Relaxed structures: SrTiO3

Biaxial strain was applied to SrTiO3 in the (001) plane. Positive strain is tensile. The atoms and the rest of the lattice relaxed, so that the only stress is the imposed one.

SrTiO3 (Pm-3m), +0.5% biaxial strain in the (001) plane, relaxed in PBE (VASP):
{"group": "P4/mmm", "cell": {"a": 3.961, "c": 3.929}, "sites": [["O", "1c", 0.5, 0.5, 0], ["O", "2e", 0, 0.5, 0.5], ["Sr", "1a", 0, 0, 0], ["Ti", "1d", 0.5, 0.5, 0.5]]}

SrTiO3 (Pm-3m), +1.5% biaxial strain in the (001) plane, relaxed in PBE (VASP):
{"group": "P4/mmm", "cell": {"a": 4.0, "c": 3.906}, "sites": [["O", "1c", 0.5, 0.5, 0], ["O", "2e", 0, 0.5, 0.5], ["Sr", "1a", 0, 0, 0], ["Ti", "1d", 0.5, 0.5, 0.5]]}

SrTiO3 (Pm-3m), +1.5% biaxial strain in the (001) plane, other dimensions held, relaxed in PBE (VASP):
{"group": "P4/mmm", "cell": {"a": 4.0, "c": 3.941}, "sites": [["O", "1c", 0.5, 0.5, 0], ["O", "2e", 0, 0.5, 0.5], ["Sr", "1a", 0, 0, 0], ["Ti", "1d", 0.5, 0.5, 0.5]]}
